Relaxed structures: LiAlZr2O6

In LiAlZr2O6, every Zr atom was replaced by Ti, Sn or Hf. Each began in the structure of LiAlZr2O6, and the atoms and the lattice relaxed within its symmetry.

LiAlTi2O6 (Pmm2), held on the lattice of LiAlZr2O6, relaxed in PBE (Quantum ESPRESSO) (doubtful: the cells may differ in a second way, such as a distortion that only some of them made, so their differences needn't come from the stated change):
{"group": "Pmm2", "cell": {"a": 3.47, "b": 9.347, "c": 4.05}, "sites": [["Al", "1a", 0, 0, 0.5792], ["Li", "1b", 0, 0.5, 0.0529], ["O", "1c", 0.5, 0, 0.6731], ["O", "1d", 0.5, 0.5, 0.4391], ["O", "2g", 0, 0.1977, 0.4617], ["O", "2h", 0.5, 0.3175, 0.9491], ["Ti", "2h", 0.5, 0.2954, 0.5269]]}
